Crystal record: YNbO2Se2 (P-4m2)

YNbO2Se2 was derived from YNbO2S2 (P-4m2; itself made from HfO2 by substitution) by replacing S by Se.

The geometry is from PBE (our DFT code, 420 eV cutoff) under symmetry constraints. Single-point runs followed with the hybrid HSE06 (our DFT code) and r2SCAN (VASP). Values from the machine-learned potential SevenNet-l3i5 follow a separate relaxation.

Computing times, on virtual CPUs of a shared Intel Xeon (Granite Rapids) server
Method | k-points | One run
PBE (our DFT code) | 9×9×6 | 60 s on 1 CPU
r2SCAN (VASP) | 9×9×6 | not given
HSE06 (our DFT code) | 3×3×2 | 52 s on 1 CPU
SevenNet-l3i5 | n/a | under 1 s on 1 CPU
One run is the wall time to compute the 6-atom cell from scratch, at fixed geometry with those k-points, plus any analysis of its bands, orbitals and charges, which differs between methods.

A machine-learned potential finds that this structure, once disturbed, distorts and gains at least 758 meV per atom.

Property | Method and value
Band gap (eV) | PBE gives 0.07, HSE06 gives 0.48, r2SCAN gives 0.17
Formation energy (eV/atom) | PBE gives −1.320, SevenNet-l3i5 gives −1.299
Volume per atom (Å³) | PBE gives 19.25, SevenNet-l3i5 gives 19.52
Highest TO phonon at Γ (cm⁻¹) | PBE gives 312, SevenNet-l3i5 gives 334

The PBE gap is so narrow that the bands may be crossed or inverted.

At 0 K, PBE finds it unstable, with imaginary vibration at the zone centre (down to 104i cm⁻¹).

The crystal is tetragonal (P-4m2). Its primitive cell in JSON:
{"lattice_angstrom": [[4.1708, 0.0, 0.0], [0.0, 4.1708, 0.0], [0.0, 0.0, 6.6381]], "species": ["O", "O", "Se", "Se", "Y", "Nb"], "fractional": [[0.0, 0.5, 0.6588], [0.5, 0.0, 0.3412], [0.5, 0.0, 0.8154], [0.0, 0.5, 0.1846], [0.5, 0.5, 0.5], [0.0, 0.0, 0.0]]}

Y has 4 O at 2.34 and 4 Se at 2.96 Å; Nb has 4 Se at 2.42 Å.